Relaxed structures: LiFeF4

In LiFeF4, every F atom was replaced by H, Cl or Br. Each began in the structure of LiFeF4, and the atoms and the lattice relaxed within its symmetry.

LiFeF4 (Cmmm), spin-polarized, relaxed in PBE0:
{"group": "Cmmm", "cell": {"a": 6.394, "b": 6.792, "c": 3.06}, "sites": [["F", "4h", 0.2068, 0, 0.5], ["F", "4i", 0, 0.3142, 0], ["Fe", "2c", 0, 0.5, 0.5], ["Li", "2a", 0, 0, 0]]}

LiFeCl4 (Cmmm), spin-polarized, unstable to distortion according to a learned potential, relaxed in HSE06:
{"group": "Cmmm", "cell": {"a": 7.978, "b": 9.531, "c": 3.579}, "sites": [["Cl", "4h", 0.2057, 0, 0.5], ["Cl", "4i", 0, 0.3291, 0], ["Fe", "2c", 0, 0.5, 0.5], ["Li", "2a", 0, 0, 0]]}

LiFeCl4 (Cmmm), spin-polarized, unstable to distortion according to a learned potential, relaxed in PBEsol (doubtful: it relaxed to a cell whose proportions differ from the given one's by over 8%):
{"group": "Cmmm", "cell": {"a": 7.871, "b": 8.65, "c": 3.586}, "sites": [["Cl", "4h", 0.2087, 0, 0.5], ["Cl", "4i", 0, 0.315, 0], ["Fe", "2c", 0, 0.5, 0.5], ["Li", "2a", 0, 0, 0]]}

LiFeCl4 (Cmmm), spin-polarized, unstable to distortion according to a learned potential, relaxed in r2SCAN (doubtful: it relaxed to a cell whose proportions differ from the given one's by over 8%):
{"group": "Cmmm", "cell": {"a": 7.984, "b": 8.867, "c": 3.605}, "sites": [["Cl", "4h", 0.2081, 0, 0.5], ["Cl", "4i", 0, 0.3163, 0], ["Fe", "2c", 0, 0.5, 0.5], ["Li", "2a", 0, 0, 0]]}

LiFeCl4 (Cmmm), spin-polarized, unstable to distortion according to a learned potential, relaxed in PBE0:
{"group": "Cmmm", "cell": {"a": 7.975, "b": 9.52, "c": 3.577}, "sites": [["Cl", "4h", 0.2057, 0, 0.5], ["Cl", "4i", 0, 0.329, 0], ["Fe", "2c", 0, 0.5, 0.5], ["Li", "2a", 0, 0, 0]]}

LiFeBr4 (Cmmm), spin-polarized, unstable to distortion according to a learned potential, relaxed in PBEsol (doubtful: it relaxed to a cell whose proportions differ from the given one's by over 8%):
{"group": "Cmmm", "cell": {"a": 8.374, "b": 9.161, "c": 3.801}, "sites": [["Br", "4h", 0.2071, 0, 0.5], ["Br", "4i", 0, 0.3136, 0], ["Fe", "2c", 0, 0.5, 0.5], ["Li", "2a", 0, 0, 0]]}

LiFeBr4 (Cmmm), spin-polarized, unstable to distortion according to a learned potential, relaxed in r2SCAN (doubtful: it relaxed to a cell whose proportions differ from the given one's by over 8%):
{"group": "Cmmm", "cell": {"a": 8.531, "b": 9.529, "c": 3.821}, "sites": [["Br", "4h", 0.2068, 0, 0.5], ["Br", "4i", 0, 0.3169, 0], ["Fe", "2c", 0, 0.5, 0.5], ["Li", "2a", 0, 0, 0]]}

LiFeBr4 (Cmmm), spin-polarized, unstable to distortion according to a learned potential, relaxed in PBE0:
{"group": "Cmmm", "cell": {"a": 8.519, "b": 10.252, "c": 3.79}, "sites": [["Br", "4h", 0.2044, 0, 0.5], ["Br", "4i", 0, 0.3299, 0], ["Fe", "2c", 0, 0.5, 0.5], ["Li", "2a", 0, 0, 0]]}
